Relaxed structures: AuCoAs2

Films of AuCoAs2 with (11-20) faces were cut to different thicknesses. Each has the bulk's composition, and bare surfaces. Indices refer to the conventional cell of the ordered crystal (P-3m1). The in-plane lattice was held at the bulk's, and all atoms relaxed.

The (11-20) surface of AuCoAs2 (P-3m1), 3.8 Å film, relaxed in PBE (GPAW):
8
Lattice="5.3483 0 0 0 6.6697 0 0 0 14.9226" pbc="T T F"
As 3.708 1.668 6.254
As 1.64 5.002 6.254
Au 0 0 7.462
Co 2.674 0 7.461
Au 0 3.335 7.461
Co 2.674 3.335 7.462
As 1.64 1.667 8.669
As 3.708 5.002 8.669

The (11-20) surface of AuCoAs2 (P-3m1), 5.8 Å film, relaxed in PBE (GPAW):
12
Lattice="5.3483 0 0 0 6.6697 0 0 0 16.8451" pbc="T T F"
As 3.665 1.21 6.479
As 1.684 5.46 6.479
Au 0 3.335 6.697
Co 2.674 3.335 6.734
Au 0 0 8.423
Co 2.674 0 8.423
As 1.73 2.111 8.423
As 3.619 4.559 8.423
Au 0 3.335 10.148
Co 2.674 3.335 10.111
As 3.665 1.21 10.366
As 1.684 5.46 10.366

The (11-20) surface of AuCoAs2 (P-3m1), 7.7 Å film, relaxed in PBE (GPAW):
16
Lattice="5.3483 0 0 0 6.6697 0 0 0 18.7677" pbc="T T F"
As 3.56 1.224 6.433
As 1.789 5.445 6.433
Au 0 3.335 6.773
Co 2.674 3.335 6.78
Au 0 0 7.972
Co 2.674 0 8.413
As 1.687 2.157 8.481
As 3.662 4.512 8.481
As 3.662 1.178 10.286
As 1.687 5.492 10.286
Co 2.674 3.335 10.355
Au 0 3.335 10.795
Au 0 0 11.995
Co 2.674 0 11.988
As 1.789 2.111 12.335
As 3.56 4.559 12.335
